Relaxed structures: GeSiC

In GeSiC, every Si atom was replaced by Sn or Pb. Each began in the structure of GeSiC, and the atoms and the lattice relaxed within its symmetry.

GeSnC (I-4m2), unstable to distortion according to a learned potential, relaxed in r2SCAN (VASP):
{"group": "I-4m2", "cell": {"a": 3.317, "c": 20.378}, "sites": [["C", "4e", 0, 0, 0.1959], ["Ge", "2b", 0, 0, 0.5], ["Ge", "2d", 0, 0.5, 0.75], ["Sn", "4f", 0, 0.5, 0.1277]]}

GeSnC (I-4m2), unstable to distortion according to a learned potential, relaxed in PBEsol (VASP):
{"group": "I-4m2", "cell": {"a": 3.301, "c": 20.238}, "sites": [["C", "4e", 0, 0, 0.1956], ["Ge", "2b", 0, 0, 0.5], ["Ge", "2d", 0, 0.5, 0.75], ["Sn", "4f", 0, 0.5, 0.1269]]}

GePbC (I-4m2), unstable to distortion according to a learned potential, relaxed in PBEsol (VASP):
{"group": "I-4m2", "cell": {"a": 3.282, "c": 21.723}, "sites": [["C", "4e", 0, 0, 0.1999], ["Ge", "2b", 0, 0, 0.5], ["Ge", "2d", 0, 0.5, 0.75], ["Pb", "4f", 0, 0.5, 0.1252]]}
